Relaxed structures: CuInSe2

In CuInSe2, one In atom in 8 was replaced by Pd or Pt. All runs used one cell of 32 atoms, in which the atoms and the lattice relaxed.

Pd substituting for In in CuInSe2 (I-42d), 1 in 8, relaxed in r2SCAN (our DFT code):
{"group": "I-4", "cell": {"a": 8.21, "c": 22.909}, "sites": [["Cu", "4e", 0, 0, 0.2512], ["Cu", "4f", 0, 0.5, 0.5022], ["Cu", "8g", 0.2422, 0.2508, 0.8767], ["In", "2b", 0, 0, 0.5], ["In", "2c", 0, 0.5, 0.25], ["In", "2d", 0, 0.5, 0.75], ["In", "8g", 0.2385, 0.7506, 0.8787], ["Pd", "2a", 0, 0, 0], ["Se", "8g", 0.0133, 0.265, 0.437], ["Se", "8g", 0.0141, 0.7666, 0.1869], ["Se", "8g", 0.0143, 0.7636, 0.686], ["Se", "8g", 0.0206, 0.2581, 0.9436]]}

Pd substituting for In in CuInSe2 (I-42d), 1 in 8, relaxed in PBEsol (our DFT code):
{"group": "I-4", "cell": {"a": 8.155, "c": 22.717}, "sites": [["Cu", "4e", 0, 0, 0.2516], ["Cu", "4f", 0, 0.5, 0.5017], ["Cu", "8g", 0.2433, 0.2497, 0.8768], ["In", "2b", 0, 0, 0.5], ["In", "2c", 0, 0.5, 0.25], ["In", "2d", 0, 0.5, 0.75], ["In", "8g", 0.2375, 0.7508, 0.8788], ["Pd", "2a", 0, 0, 0], ["Se", "8g", 0.015, 0.2675, 0.437], ["Se", "8g", 0.0162, 0.7694, 0.187], ["Se", "8g", 0.0167, 0.7653, 0.6855], ["Se", "8g", 0.0233, 0.2575, 0.9444]]}

Pd substituting for In in CuInSe2 (I-42d), 1 in 8, relaxed in BEEF-vdW (VASP):
{"group": "I-4", "cell": {"a": 8.377, "c": 23.393}, "sites": [["Cu", "4e", 0, 0, 0.2512], ["Cu", "4f", 0, 0.5, 0.5023], ["Cu", "8g", 0.2421, 0.2506, 0.8769], ["In", "2b", 0, 0, 0.5], ["In", "2c", 0, 0.5, 0.25], ["In", "2d", 0, 0.5, 0.75], ["In", "8g", 0.2393, 0.7506, 0.8784], ["Pd", "2a", 0, 0, 0], ["Se", "8g", 0.0127, 0.2646, 0.4371], ["Se", "8g", 0.0139, 0.7664, 0.1869], ["Se", "8g", 0.0144, 0.7629, 0.6859], ["Se", "8g", 0.0195, 0.2574, 0.9436]]}

Pd substituting for In in CuInSe2 (I-42d), 1 in 8, relaxed in r2SCAN+D3(BJ)-ATM (our DFT code):
{"group": "I-4", "cell": {"a": 8.178, "c": 22.797}, "sites": [["Cu", "4e", 0, 0, 0.2512], ["Cu", "4f", 0, 0.5, 0.5019], ["Cu", "8g", 0.2424, 0.2507, 0.8766], ["In", "2b", 0, 0, 0.5], ["In", "2c", 0, 0.5, 0.25], ["In", "2d", 0, 0.5, 0.75], ["In", "8g", 0.2381, 0.7507, 0.8788], ["Pd", "2a", 0, 0, 0], ["Se", "8g", 0.0134, 0.2652, 0.4369], ["Se", "8g", 0.0143, 0.7669, 0.1869], ["Se", "8g", 0.0143, 0.7638, 0.6859], ["Se", "8g", 0.0212, 0.2583, 0.9437]]}

Pd substituting for In in CuInSe2 (I-42d), 1 in 8, relaxed in HSE06 (VASP):
{"group": "I-4", "cell": {"a": 8.246, "c": 22.912}, "sites": [["Cu", "4e", 0, 0, 0.2517], ["Cu", "4f", 0, 0.5, 0.5014], ["Cu", "8g", 0.2414, 0.2498, 0.8768], ["In", "2b", 0, 0, 0.5], ["In", "2c", 0, 0.5, 0.25], ["In", "2d", 0, 0.5, 0.75], ["In", "8g", 0.2396, 0.7506, 0.8785], ["Pd", "2a", 0, 0, 0], ["Se", "8g", 0.0106, 0.764, 0.1871], ["Se", "8g", 0.0107, 0.2617, 0.4369], ["Se", "8g", 0.0118, 0.7596, 0.6857], ["Se", "8g", 0.0166, 0.2568, 0.944]]}

Pt substituting for In in CuInSe2 (I-42d), 1 in 8, relaxed in r2SCAN (our DFT code):
{"group": "I-4", "cell": {"a": 8.22, "c": 22.844}, "sites": [["Cu", "4e", 0, 0, 0.2518], ["Cu", "4f", 0, 0.5, 0.501], ["Cu", "8g", 0.2414, 0.2497, 0.877], ["In", "2b", 0, 0, 0.5], ["In", "2c", 0, 0.5, 0.25], ["In", "2d", 0, 0.5, 0.75], ["In", "8g", 0.2386, 0.7509, 0.8787], ["Pt", "2a", 0, 0, 0], ["Se", "8g", 0.0136, 0.2645, 0.4368], ["Se", "8g", 0.014, 0.7674, 0.187], ["Se", "8g", 0.0149, 0.7626, 0.6855], ["Se", "8g", 0.0206, 0.2575, 0.9449]]}

Pt substituting for In in CuInSe2 (I-42d), 1 in 8, relaxed in PBEsol (our DFT code):
{"group": "I-4", "cell": {"a": 8.161, "c": 22.689}, "sites": [["Cu", "4e", 0, 0, 0.252], ["Cu", "4f", 0, 0.5, 0.5008], ["Cu", "8g", 0.2428, 0.2489, 0.8769], ["In", "2b", 0, 0, 0.5], ["In", "2c", 0, 0.5, 0.25], ["In", "2d", 0, 0.5, 0.75], ["In", "8g", 0.2379, 0.7506, 0.8787], ["Pt", "2a", 0, 0, 0], ["Se", "8g", 0.0152, 0.2669, 0.4368], ["Se", "8g", 0.0159, 0.7698, 0.1871], ["Se", "8g", 0.0174, 0.7647, 0.6854], ["Se", "8g", 0.0233, 0.2573, 0.9452]]}

Pt substituting for In in CuInSe2 (I-42d), 1 in 8, relaxed in BEEF-vdW (VASP):
{"group": "I-4", "cell": {"a": 8.381, "c": 23.35}, "sites": [["Cu", "4e", 0, 0, 0.2516], ["Cu", "4f", 0, 0.5, 0.5016], ["Cu", "8g", 0.242, 0.2492, 0.8771], ["In", "2b", 0, 0, 0.5], ["In", "2c", 0, 0.5, 0.25], ["In", "2d", 0, 0.5, 0.75], ["In", "8g", 0.2397, 0.7504, 0.8784], ["Pt", "2a", 0, 0, 0], ["Se", "8g", 0.013, 0.2643, 0.437], ["Se", "8g", 0.0134, 0.7669, 0.187], ["Se", "8g", 0.0153, 0.7621, 0.6856], ["Se", "8g", 0.0195, 0.256, 0.9447]]}

Pt substituting for In in CuInSe2 (I-42d), 1 in 8, relaxed in r2SCAN+D3(BJ)-ATM (our DFT code):
{"group": "I-4", "cell": {"a": 8.186, "c": 22.738}, "sites": [["Cu", "4e", 0, 0, 0.2518], ["Cu", "4f", 0, 0.5, 0.5008], ["Cu", "8g", 0.2415, 0.2497, 0.8769], ["In", "2b", 0, 0, 0.5], ["In", "2c", 0, 0.5, 0.25], ["In", "2d", 0, 0.5, 0.75], ["In", "8g", 0.2382, 0.7508, 0.8787], ["Pt", "2a", 0, 0, 0], ["Se", "8g", 0.0137, 0.2647, 0.4367], ["Se", "8g", 0.0141, 0.7676, 0.187], ["Se", "8g", 0.015, 0.7629, 0.6856], ["Se", "8g", 0.0211, 0.2578, 0.9449]]}
